Relaxed structures: NiAl5

Films of NiAl5 with (001) faces were cut to different thicknesses. Each has the bulk's composition, and bare surfaces. Indices refer to the conventional cell of the ordered crystal (P2/m). On the cubic axes of the simpler crystal in which Al and Ni aren't told apart, (001) is of the type {111}. The in-plane lattice was held at the bulk's, and all atoms relaxed.

NiAl5 (P2/m), relaxed in PBEsol (VASP):
{"group": "P2/m", "cell": {"a": 4.763, "b": 2.816, "c": 6.553, "beta": 90.81}, "sites": [["Al", "1g", 0.5, 0, 0.5], ["Al", "2m", 0.1553, 0, 0.8108], ["Al", "2n", 0.3296, 0.5, 0.1655], ["Ni", "1f", 0, 0.5, 0.5]]}

The (001) surface of NiAl5 (P2/m), 6.5 Å film, relaxed in r2SCAN (VASP):
6
Lattice="2.8029 0 0 0 4.7338 0 0 0 17.3267" pbc="T T F"
Al 1.401 1.615 6.366
Al 0 4.031 6.59
Al 0 2.329 8.663
Ni 1.401 4.696 8.663
Al 0 0.627 10.737
Al 1.401 3.044 10.961

The (001) surface of NiAl5 (P2/m), 6.5 Å film, relaxed in PBEsol (VASP):
6
Lattice="2.8153 0 0 0 4.7604 0 0 0 17.3267" pbc="T T F"
Al 1.408 1.648 6.349
Al 0 4.082 6.601
Al 0 2.342 8.663
Ni 1.408 4.723 8.663
Al 0 0.603 10.726
Al 1.408 3.037 10.978

The (001) surface of NiAl5 (P2/m), 12.9 Å film, relaxed in r2SCAN (VASP) (doubtful: the cells may differ in a second way, such as a distortion that only some of them made, so their differences needn't come from the stated change):
12
Lattice="2.8029 0 0 0 4.7338 0 0 0 23.8007" pbc="T T F"
Al 1.401 3.113 6.31
Al 0 0.657 6.703
Al 0 2.521 8.637
Ni 1.401 4.612 8.745
Al 0 0.725 10.647
Al 1.401 3.133 10.854
Al 1.401 1.45 12.946
Al 0 3.858 13.153
Ni 1.401 4.706 15.055
Al 0 2.063 15.163
Al 0 3.926 17.097
Al 1.401 1.47 17.491

The (001) surface of NiAl5 (P2/m), 12.9 Å film, relaxed in PBEsol (VASP) (doubtful: the cells may differ in a second way, such as a distortion that only some of them made, so their differences needn't come from the stated change):
12
Lattice="2.8153 0 0 0 4.7604 0 0 0 23.8007" pbc="T T F"
Al 1.408 3.101 6.266
Al 0 0.634 6.733
Al 0 2.57 8.624
Ni 1.408 4.631 8.755
Al 0 0.745 10.627
Al 1.408 3.164 10.861
Al 1.408 1.445 12.939
Al 0 3.864 13.174
Ni 1.408 4.739 15.045
Al 0 2.039 15.176
Al 0 3.975 17.067
Al 1.408 1.508 17.535

The (001) surface of NiAl5 (P2/m), 19.4 Å film, relaxed in r2SCAN (VASP) (doubtful: the cells may differ in a second way, such as a distortion that only some of them made, so their differences needn't come from the stated change):
18
Lattice="2.8029 0 0 0 4.7338 0 0 0 30.2746" pbc="T T F"
Al 1.401 2.972 6.178
Al 0 0.535 6.639
Al 0 2.492 8.535
Ni 1.401 4.603 8.699
Al 0 0.73 10.604
Al 1.401 3.126 10.78
Al 1.401 1.487 12.942
Al 0 3.924 13.09
Al 0 2.254 15.137
Ni 1.401 4.621 15.137
Al 0 0.585 17.185
Al 1.401 3.021 17.332
Al 1.401 1.383 19.495
Al 0 3.778 19.671
Ni 1.401 4.64 21.576
Al 0 2.017 21.74
Al 0 3.973 23.636
Al 1.401 1.537 24.097

The (001) surface of NiAl5 (P2/m), 19.4 Å film, relaxed in PBEsol (VASP) (doubtful: the cells may differ in a second way, such as a distortion that only some of them made, so their differences needn't come from the stated change):
18
Lattice="2.8153 0 0 0 4.7604 0 0 0 30.2746" pbc="T T F"
Al 1.408 2.909 6.121
Al 0 0.473 6.668
Al 0 2.535 8.509
Ni 1.408 4.623 8.718
Al 0 0.752 10.587
Al 1.408 3.156 10.78
Al 1.408 1.498 12.937
Al 0 3.956 13.1
Al 0 2.267 15.137
Ni 1.408 4.647 15.137
Al 0 0.577 17.174
Al 1.408 3.035 17.338
Al 1.408 1.378 19.495
Al 0 3.782 19.688
Ni 1.408 4.671 21.556
Al 0 1.998 21.765
Al 0 4.061 23.607
Al 1.408 1.625 24.153
